Relaxed structures: MnPt3

Films of MnPt3 with (111) faces were cut to different thicknesses. Each has the bulk's composition, and bare surfaces. The in-plane lattice was held at the bulk's, and all atoms relaxed.

MnPt3 (Pm-3m), spin-polarized, relaxed in LDA (GPAW):
{"group": "Pm-3m", "cell": {"a": 3.838}, "sites": [["Mn", "1a", 0, 0, 0], ["Pt", "3c", 0, 0.5, 0.5]]}

The (111) surface of MnPt3 (Pm-3m), 4.4 Å film, spin-polarized, relaxed in LDA (GPAW):
8
Lattice="5.4281 0 0 -2.7141 4.7009 0 0 0 15.2214" pbc="T T F"
Pt 0 1.597 6.519
Mn 2.714 1.567 6.51
Pt -1.331 3.903 6.519
Pt 1.331 3.903 6.519
Pt 1.383 0.798 8.702
Pt 4.045 0.798 8.702
Mn 0 3.134 8.712
Pt 2.714 3.104 8.702

The (111) surface of MnPt3 (Pm-3m), 6.7 Å film, spin-polarized, relaxed in LDA (GPAW):
12
Lattice="5.4281 0 0 -2.7141 4.7009 0 0 0 17.4428" pbc="T T F"
Pt 0 1.595 6.525
Mn 2.714 1.567 6.476
Pt -1.332 3.903 6.525
Pt 1.332 3.903 6.525
Pt 1.357 0.783 8.721
Pt 4.071 0.783 8.721
Mn 0 3.134 8.721
Pt 2.714 3.134 8.721
Pt -1.332 2.365 10.918
Pt 1.332 2.365 10.918
Pt 0 4.672 10.918
Mn 0 0 10.967

The (111) surface of MnPt3 (Pm-3m), 8.9 Å film, spin-polarized, relaxed in LDA (GPAW):
16
Lattice="5.4281 0 0 -2.7141 4.7009 0 0 0 19.6641" pbc="T T F"
Pt 0 1.586 6.531
Mn 2.714 1.567 6.498
Pt -1.34 3.908 6.531
Pt 1.34 3.908 6.531
Pt 1.356 0.783 8.739
Pt 4.072 0.783 8.739
Mn 0 3.134 8.673
Pt 2.714 3.135 8.739
Pt -1.356 2.351 10.925
Pt 1.356 2.351 10.925
Pt 0 4.7 10.925
Mn 0 0 10.991
Pt 0 1.548 13.133
Pt -1.374 3.927 13.133
Pt 1.374 3.927 13.133
Mn 2.714 1.567 13.166
